Relaxed structures: Fe4Co4SiGe3

The Si and Ge atoms of Fe4Co4SiGe3 were arranged in different patterns on the sites that they share. All patterns used one cell of 24 atoms with 8 of these sites, and the atoms and the lattice relaxed.

Fe4Co4SiGe3 (Pm), spin-polarized, relaxed in PBEsol:
{"group": "Pm", "cell": {"a": 4.907, "b": 3.816, "c": 7.188, "beta": 90.95}, "sites": [["Co", "1a", 0.1665, 0, 0.4323], ["Co", "1a", 0.693, 0, 0.0716], ["Co", "1b", 0.3152, 0.5, 0.9327], ["Co", "1b", 0.8144, 0.5, 0.5607], ["Fe", "1a", 0.0481, 0, 0.7655], ["Fe", "1a", 0.5494, 0, 0.7288], ["Fe", "1b", 0.4597, 0.5, 0.2729], ["Fe", "1b", 0.9511, 0.5, 0.2371], ["Ge", "1a", 0.2131, 0, 0.1054], ["Ge", "1b", 0.2999, 0.5, 0.5988], ["Ge", "1b", 0.7954, 0.5, 0.8953], ["Si", "1a", 0.6942, 0, 0.3989]]}

Fe4Co4SiGe3 (Pm), spin-polarized, relaxed in r2SCAN (doubtful):
{"group": "Pm", "cell": {"a": 4.971, "b": 3.916, "c": 7.265, "beta": 90.77}, "sites": [["Co", "1a", 0.1735, 0, 0.431], ["Co", "1a", 0.7061, 0, 0.0739], ["Co", "1b", 0.305, 0.5, 0.9281], ["Co", "1b", 0.798, 0.5, 0.5633], ["Fe", "1a", 0.0302, 0, 0.7542], ["Fe", "1a", 0.5327, 0, 0.7452], ["Fe", "1b", 0.4792, 0.5, 0.256], ["Fe", "1b", 0.9704, 0.5, 0.2488], ["Ge", "1a", 0.2193, 0, 0.0992], ["Ge", "1b", 0.2934, 0.5, 0.5925], ["Ge", "1b", 0.7957, 0.5, 0.9031], ["Si", "1a", 0.6966, 0, 0.4046]]}

Fe4Co4SiGe3 (Cm), spin-polarized, relaxed in r2SCAN (doubtful):
{"group": "Cm", "cell": {"a": 10.154, "b": 8.02, "c": 8.594, "beta": 125.46}, "sites": [["Co", "2a", 0.215, 0, 0.9164], ["Co", "2a", 0.2695, 0.5, 0.9119], ["Co", "2a", 0.2833, 0.5, 0.5951], ["Co", "2a", 0.3257, 0, 0.5741], ["Co", "4b", 0.0285, 0.2413, 0.0713], ["Co", "4b", 0.4525, 0.2415, 0.4212], ["Fe", "2a", 0.002, 0, 0.2609], ["Fe", "2a", 0.2415, 0.5, 0.247], ["Fe", "2a", 0.2459, 0, 0.2435], ["Fe", "2a", 0.4936, 0, 0.2481], ["Fe", "4b", 0.0034, 0.255, 0.7495], ["Fe", "4b", 0.25, 0.241, 0.7424], ["Ge", "2a", 0.026, 0, 0.5805], ["Ge", "2a", 0.4548, 0, 0.9123], ["Ge", "4b", 0.1987, 0.2523, 0.4103], ["Ge", "4b", 0.2847, 0.2575, 0.0821], ["Si", "2a", 0.0555, 0.5, 0.5916], ["Si", "2a", 0.4879, 0.5, 0.911]]}

Fe4Co4SiGe3 (P-1), spin-polarized, relaxed in r2SCAN (doubtful):
{"group": "P-1", "cell": {"a": 6.379, "b": 6.426, "c": 8.152, "alpha": 106.64, "beta": 108.52, "gamma": 103.28}, "sites": [["Co", "2i", 0.0123, 0.3107, 0.572], ["Co", "2i", 0.0627, 0.2413, 0.0713], ["Co", "2i", 0.4546, 0.2045, 0.9224], ["Co", "2i", 0.4936, 0.1823, 0.4257], ["Fe", "2i", 0.0101, 0.9937, 0.2511], ["Fe", "2i", 0.2445, 0.7592, 0.7582], ["Fe", "2i", 0.2507, 0.7373, 0.2386], ["Fe", "2i", 0.4967, 0.5148, 0.7569], ["Ge", "2i", 0.2035, 0.459, 0.9124], ["Ge", "2i", 0.225, 0.4396, 0.408], ["Ge", "2i", 0.2773, 0.0696, 0.5916], ["Si", "2i", 0.3124, 0.0314, 0.0936]]}
